Relaxed structures: TaMoS2Se2

Hydrostatic pressure was applied to TaMoS2Se2. The atoms and the lattice relaxed at each pressure.

TaMoS2Se2 (P3m1), at 1.5 GPa, relaxed in PBE+D3(BJ) (VASP):
{"group": "P3m1", "cell": {"a": 3.274, "c": 12.133}, "sites": [["Mo", "1a", 0, 0, 0.7398], ["S", "1a", 0, 0, 0.3881], ["S", "1c", "2/3", "1/3", 0.6162], ["Se", "1a", 0, 0, 0.1163], ["Se", "1c", "2/3", "1/3", 0.8789], ["Ta", "1c", "2/3", "1/3", 0.2606]]}

TaMoS2Se2 (P3m1), at 3 GPa, relaxed in PBE+D3(BJ) (VASP):
{"group": "P3m1", "cell": {"a": 3.258, "c": 11.98}, "sites": [["Mo", "1a", 0, 0, 0.7398], ["S", "1a", 0, 0, 0.39], ["S", "1c", "2/3", "1/3", 0.6145], ["Se", "1a", 0, 0, 0.1145], ["Se", "1c", "2/3", "1/3", 0.8807], ["Ta", "1c", "2/3", "1/3", 0.2606]]}

TaMoS2Se2 (P3m1), at 4.5 GPa, relaxed in PBE+D3(BJ) (VASP):
{"group": "P3m1", "cell": {"a": 3.244, "c": 11.86}, "sites": [["Mo", "1a", 0, 0, 0.7397], ["S", "1a", 0, 0, 0.3915], ["S", "1c", "2/3", "1/3", 0.613], ["Se", "1a", 0, 0, 0.113], ["Se", "1c", "2/3", "1/3", 0.8821], ["Ta", "1c", "2/3", "1/3", 0.2607]]}

TaMoS2Se2 (P3m1), at 6 GPa, relaxed in PBE+D3(BJ) (VASP):
{"group": "P3m1", "cell": {"a": 3.23, "c": 11.753}, "sites": [["Mo", "1a", 0, 0, 0.7397], ["S", "1a", 0, 0, 0.3928], ["S", "1c", "2/3", "1/3", 0.6118], ["Se", "1a", 0, 0, 0.1115], ["Se", "1c", "2/3", "1/3", 0.8835], ["Ta", "1c", "2/3", "1/3", 0.2606]]}
